Computed properties of InPbTe (R-3m)

This crystal was built from GaPbTe (R-3m; itself made from GaGeTe by substitution) by replacing Ga by In.

How was it computed?
Structure relaxed by rev-vdW-DF2 in the program VASP.

Computing times, on virtual CPUs of a shared server
Method | k-points | One run
rev-vdW-DF2 (VASP) | 9×9×9 | 2.4 min on 6 CPUs
MS2 (VASP) | 9×9×9 | 15 min on 4 CPUs
One run is the wall time to compute the 6-atom cell from scratch, at fixed geometry with those k-points, plus any analysis of its bands, orbitals and charges, which differs between methods.

The cell's proportions changed by 27% as it relaxed. A machine-learned potential finds that this structure, once disturbed, distorts and gains at least 46 meV per atom. The density of states is a broadened average over interpolated bands, and can be 20% or more from the value at the Fermi level itself.

What does the calculation predict?
Formation energy (eV/atom): rev-vdW-DF2 gives −0.027
Volume per atom (Å³): rev-vdW-DF2 gives 38.32
Density of states at E_F (states/eV per atom): rev-vdW-DF2 gives 0.22

It has no band gap in rev-vdW-DF2, and the states at the Fermi level are mainly Pb p, Te p and In s.

What is known of its stability?
At 0 K, local-orbital LDA in the program SIESTA finds no imaginary vibration at the zone centre.

Where are the atoms?
The crystal is trigonal (R-3m). Its primitive cell in JSON:
{"lattice_angstrom": [[-2.2705, 3.9326, 0.0], [2.2705, 3.9326, 0.0], [-2.2705, -1.3109, -12.8749]], "species": ["In", "In", "Te", "Te", "Pb", "Pb"], "fractional": [[0.2403, 0.5194, 0.2791], [0.7597, 0.4806, 0.7209], [0.1267, 0.7467, 0.62], [0.8733, 0.2533, 0.38], [0.316, 0.368, 0.0519], [0.684, 0.632, 0.9481]]}